Ni4CoPtAl6 (P4/mmm)

This crystal was built from Ru4CoPtAl6 (P4/mmm; itself made from RuAl by substitution) by replacing Ru by Ni.

How was it computed?
The geometry is from r2SCAN (VASP, 450 eV cutoff) under symmetry constraints. Values from PBEsol (VASP) and the machine-learned potential PET-OMat-S follow a separate relaxation.

Computing times, on virtual CPUs of a shared Intel Xeon server
Method | k-points | One run
r2SCAN (VASP) | 12×12×2 | 5.1 min on 16 CPUs
PBEsol (VASP) | 12×12×2 | 3.1 min on 6 CPUs
LAK (VASP) | 12×12×2 | 12 min on 8 CPUs
PET-OMat-S | n/a | under 1 s on 1 CPU
One run is the wall time to compute the 12-atom cell from scratch, at fixed geometry with those k-points, plus any analysis of its bands, orbitals and charges, which differs between methods.

r2SCAN tends to overstate a metal's moments. The density of states is a broadened average over interpolated bands, and can be 20% or more from the value at the Fermi level itself. The spins were started parallel, and another order may lie lower.

Where are the atoms?
data_Ni4CoPtAl6
_symmetry_space_group_name_H-M 'P4/mmm'
_symmetry_Int_Tables_number 123
_cell_length_a 2.879
_cell_length_b 2.879
_cell_length_c 17.535
_cell_angle_alpha 90
_cell_angle_beta 90
_cell_angle_gamma 90
loop_
_atom_site_label
_atom_site_fract_x
_atom_site_fract_y
_atom_site_fract_z
Al1 0 0 0.4032
Al2 0 0 0.2414
Al3 0 0 0.0784
Co1 0.5 0.5 0
Ni1 0.5 0.5 0.3219
Ni2 0.5 0.5 0.1601
Pt1 0.5 0.5 0.5

What does the calculation predict?
Property | Method and value
Formation energy (eV/atom) | r2SCAN gives −0.720, PBEsol gives −0.710, PET-OMat-S gives −0.688
Spin moment per atom (μB) | r2SCAN gives 0.05, PBEsol gives 0.01
Volume per atom (Å³) | r2SCAN gives 12.11, PBEsol gives 12.09, PET-OMat-S gives 12.40
Bulk modulus (GPa) | PET-OMat-S gives 165
Density of states within 0.4 eV of E_F (states/eV per atom) | r2SCAN gives 0.41, PBEsol gives 0.45

It has no band gap in r2SCAN.

What is known of its stability?
At 0 K, PET-OMat-S finds no imaginary vibration in a supercell of 48 atoms.